Crystal record: InB4PSb4 (I-4)

InB4PSb4 was modelled from InAl4PSb4 (I-4; itself made from AlSb by substitution) by replacing Al by B.

Structure relaxed by HSE06 in the program VASP. Also run on that structure: PBEsol+SOC (GPAW). Relaxed separately: r2SCAN (VASP).

Computing times, on virtual CPUs of a shared AMD EPYC server
Method | k-points | One run
HSE06 (VASP) | 3×3×3 | not given
r2SCAN (VASP) | 5×5×5 | not given
PBEsol+SOC (GPAW) | 5×5×5 | 3.8 min on 2 CPUs
mBJ (VASP) | 5×5×5 | not given
SCAN+rVV10 (VASP) | 5×5×5 | not given
r2SCAN0 (VASP) | 3×3×3 | not given
G0W0@HSE06 (VASP) | 2×2×2 | not given
evGW0@r2SCAN (VASP) | 2×2×2 | not given
One run is the wall time to compute the 10-atom cell from scratch, at fixed geometry with those k-points, plus any analysis of its bands, orbitals and charges, which differs between methods. Semilocal runs correct the energies, forces and stresses of HSE06 (VASP) for a coarse k-mesh, and a single run's time leaves them out.

The formation energy's elemental references include orthorhombic P. The HSE06 k-mesh is coarse, which can put its gap about 0.05 eV off.

data_InB4PSb4
_symmetry_space_group_name_H-M 'I-4'
_symmetry_Int_Tables_number 82
_cell_length_a 8.397
_cell_length_b 8.397
_cell_length_c 5.338
_cell_angle_alpha 90
_cell_angle_beta 90
_cell_angle_gamma 90
loop_
_atom_site_label
_atom_site_fract_x
_atom_site_fract_y
_atom_site_fract_z
B1 0.1716 0.4094 0.0279
P1 0 0.5 0.25
In1 0 0 0
Sb1 0.3838 0.2679 0.2078

In has 4 Sb at 2.68 Å; B has 1 P at 2.01 and 3 Sb at 2.29 to 2.35 Å.

Band gap (eV): HSE06 gives 1.27, r2SCAN gives 0.88, PBEsol+SOC gives 0.57
Formation energy (eV/atom): HSE06 gives 0.294, r2SCAN gives 0.290
Volume per atom (Å³): HSE06 gives 18.82, r2SCAN gives 19.13
Harmonic-mean electron mass (m_e): r2SCAN gives 0.361

In HSE06 the gap is indirect; the valence edge is mainly Sb p and B p. The self-consistent evGW0@r2SCAN in the program VASP gives a band gap of 1.23 eV. r2SCAN0 typically makes a semiconductor's gap 0.7 eV too wide. The hybrid r2SCAN0 in the program VASP disagrees on the band gap, giving 1.98 eV.

At 0 K, PBEsol in the program VASP finds no imaginary vibration at the zone centre. In HSE06 it is unstable against its elements.